Relaxed structures: FePtGeSi

Films of FePtGeSi with (100) faces were cut to different thicknesses. Each has the bulk's composition, and bare surfaces. Indices refer to the conventional cell of the ordered crystal (P21). The in-plane lattice was held at the bulk's, and all atoms relaxed.

FePtGeSi (P21), relaxed in PBE (VASP) (doubtful):
{"group": "P2_1", "cell": {"a": 4.722, "b": 4.651, "c": 5.159, "beta": 91.23}, "sites": [["Fe", "2a", 0.3673, 0.1289, 0.3831], ["Ge", "2a", 0.1036, 0.8298, 0.6475], ["Pt", "2a", 0.1606, 0.3802, 0.9017], ["Si", "2a", 0.405, 0.6611, 0.2154]]}

The (100) surface of FePtGeSi (P21), 4.7 Å film, relaxed in PBE (VASP) (doubtful):
8
Lattice="4.6501 0 0 0 5.159 0 0 0 16.7432" pbc="T T F"
Ge 4.025 3.845 6.721
Pt 1.687 4.656 7.289
Si 2.989 1.471 7.388
Fe 0.599 2.061 7.689
Fe 2.924 3.004 9.054
Si 0.664 3.594 9.355
Pt 4.012 0.409 9.455
Ge 1.7 1.22 10.023

The (100) surface of FePtGeSi (P21), 9.4 Å film, relaxed in PBE (VASP) (doubtful):
16
Lattice="4.6501 0 0 0 5.159 0 0 0 21.4668" pbc="T T F"
Ge 4.069 4.106 6.699
Pt 1.747 5.008 7.199
Si 3.02 1.805 7.549
Fe 0.643 2.44 7.849
Fe 2.97 3.494 9.169
Si 0.69 4.237 9.258
Pt 3.901 0.923 9.691
Ge 1.559 1.773 10.105
Ge 3.884 3.198 11.362
Pt 1.576 4.048 11.775
Si 3.015 0.734 12.208
Fe 0.645 1.477 12.297
Fe 2.968 2.531 13.618
Si 0.695 3.166 13.917
Pt 4.072 5.121 14.268
Ge 1.744 0.865 14.768

The (100) surface of FePtGeSi (P21), 14.2 Å film, relaxed in PBE (VASP) (doubtful):
24
Lattice="4.6501 0 0 0 5.159 0 0 0 26.1904" pbc="T T F"
Ge 4.06 3.571 6.548
Pt 1.792 4.61 6.968
Si 3.018 1.338 7.648
Fe 0.63 2.041 7.853
Si 0.711 4.046 8.968
Fe 2.93 3.182 9.106
Pt 3.933 0.589 9.808
Ge 1.493 1.695 10.217
Ge 3.869 3.236 11.264
Pt 1.755 4.549 11.458
Fe 0.627 1.825 12.488
Si 3.082 0.968 12.654
Si 0.757 3.909 13.537
Fe 2.952 3.051 13.702
Pt 4.08 0.328 14.732
Ge 1.544 1.641 14.927
Ge 3.818 3.181 15.973
Pt 1.608 4.287 16.383
Fe 0.605 1.694 17.084
Si 3.036 0.83 17.222
Fe 2.955 2.836 18.338
Si 0.693 3.538 18.543
Pt 4.117 0.267 19.222
Ge 1.735 1.305 19.643
